Relaxed structures: Pt2B

In Pt2B, every Pt atom was replaced by Ni, Pd or Ag. Each began in the structure of Pt2B, and the atoms and the lattice relaxed within its symmetry.

Pt2B (P63/mmc), relaxed in SCAN (VASP):
{"group": "P6_3/mmc", "cell": {"a": 2.897, "c": 10.269}, "sites": [["B", "2c", "1/3", "2/3", 0.25], ["Pt", "4f", "1/3", "2/3", 0.6163]]}

Pt2B (P63/mmc), relaxed in rMS-RPBEl (VASP):
{"group": "P6_3/mmc", "cell": {"a": 2.898, "c": 10.375}, "sites": [["B", "2c", "1/3", "2/3", 0.25], ["Pt", "4f", "1/3", "2/3", 0.6154]]}

Pt2B (P63/mmc), relaxed in AM05 (SIESTA):
{"group": "P6_3/mmc", "cell": {"a": 2.891, "c": 10.351}, "sites": [["B", "2c", "1/3", "2/3", 0.25], ["Pt", "4f", "1/3", "2/3", 0.6151]]}

Ni2B (P63/mmc), relaxed in SCAN (VASP):
{"group": "P6_3/mmc", "cell": {"a": 2.56, "c": 9.505}, "sites": [["B", "2c", "1/3", "2/3", 0.25], ["Ni", "4f", "1/3", "2/3", 0.6087]]}

Ni2B (P63/mmc), relaxed in rMS-RPBEl (VASP):
{"group": "P6_3/mmc", "cell": {"a": 2.549, "c": 9.69}, "sites": [["B", "2c", "1/3", "2/3", 0.25], ["Ni", "4f", "1/3", "2/3", 0.6072]]}

Ni2B (P63/mmc), relaxed in AM05 (SIESTA):
{"group": "P6_3/mmc", "cell": {"a": 2.532, "c": 9.666}, "sites": [["B", "2c", "1/3", "2/3", 0.25], ["Ni", "4f", "1/3", "2/3", 0.607]]}

Pd2B (P63/mmc), relaxed in SCAN (VASP):
{"group": "P6_3/mmc", "cell": {"a": 2.891, "c": 10.192}, "sites": [["B", "2c", "1/3", "2/3", 0.25], ["Pd", "4f", "1/3", "2/3", 0.6164]]}

Pd2B (P63/mmc), relaxed in rMS-RPBEl (VASP):
{"group": "P6_3/mmc", "cell": {"a": 2.885, "c": 10.277}, "sites": [["B", "2c", "1/3", "2/3", 0.25], ["Pd", "4f", "1/3", "2/3", 0.6159]]}

Pd2B (P63/mmc), relaxed in AM05 (SIESTA):
{"group": "P6_3/mmc", "cell": {"a": 2.859, "c": 10.206}, "sites": [["B", "2c", "1/3", "2/3", 0.25], ["Pd", "4f", "1/3", "2/3", 0.6149]]}

Ag2B (P63/mmc), relaxed in SCAN (VASP):
{"group": "P6_3/mmc", "cell": {"a": 3.024, "c": 10.576}, "sites": [["Ag", "4f", "1/3", "2/3", 0.612], ["B", "2c", "1/3", "2/3", 0.25]]}

Ag2B (P63/mmc), relaxed in rMS-RPBEl (VASP):
{"group": "P6_3/mmc", "cell": {"a": 3.011, "c": 10.758}, "sites": [["Ag", "4f", "1/3", "2/3", 0.6122], ["B", "2c", "1/3", "2/3", 0.25]]}

Ag2B (P63/mmc), relaxed in AM05 (SIESTA):
{"group": "P6_3/mmc", "cell": {"a": 2.983, "c": 10.73}, "sites": [["Ag", "4f", "1/3", "2/3", 0.6106], ["B", "2c", "1/3", "2/3", 0.25]]}

Ni2B (P63/mmc), held on the lattice of Pt2B, relaxed in r2SCAN (our DFT code):
{"group": "P6_3/mmc", "cell": {"a": 2.926, "c": 10.345}, "sites": [["B", "2c", "1/3", "2/3", 0.25], ["Ni", "4f", "1/3", "2/3", 0.6327]]}

Ni2B (P63/mmc), held on the lattice of Pt2B, relaxed in PBEsol (our DFT code):
{"group": "P6_3/mmc", "cell": {"a": 2.898, "c": 10.35}, "sites": [["B", "2c", "1/3", "2/3", 0.25], ["Ni", "4f", "1/3", "2/3", 0.6306]]}

Ni2B (P63/mmc), held on the lattice of Pt2B, relaxed in LDA (VASP):
{"group": "P6_3/mmc", "cell": {"a": 2.886, "c": 10.308}, "sites": [["B", "2c", "1/3", "2/3", 0.25], ["Ni", "4f", "1/3", "2/3", 0.6319]]}

Ni2B (P63/mmc), held on the lattice of Pt2B, relaxed in SCAN (VASP):
{"group": "P6_3/mmc", "cell": {"a": 2.897, "c": 10.269}, "sites": [["B", "2c", "1/3", "2/3", 0.25], ["Ni", "4f", "1/3", "2/3", 0.6307]]}

Ni2B (P63/mmc), held on the lattice of Pt2B, relaxed in rMS-RPBEl (VASP):
{"group": "P6_3/mmc", "cell": {"a": 2.898, "c": 10.376}, "sites": [["B", "2c", "1/3", "2/3", 0.25], ["Ni", "4f", "1/3", "2/3", 0.6294]]}

Ni2B (P63/mmc), held on the lattice of Pt2B, relaxed in HSE06 (our DFT code):
{"group": "P6_3/mmc", "cell": {"a": 2.908, "c": 10.364}, "sites": [["B", "2c", "1/3", "2/3", 0.25], ["Ni", "4f", "1/3", "2/3", 0.6335]]}

Ni2B (P63/mmc), held on the lattice of Pt2B, relaxed in AM05 (SIESTA):
{"group": "P6_3/mmc", "cell": {"a": 2.891, "c": 10.351}, "sites": [["B", "2c", "1/3", "2/3", 0.25], ["Ni", "4f", "1/3", "2/3", 0.6282]]}
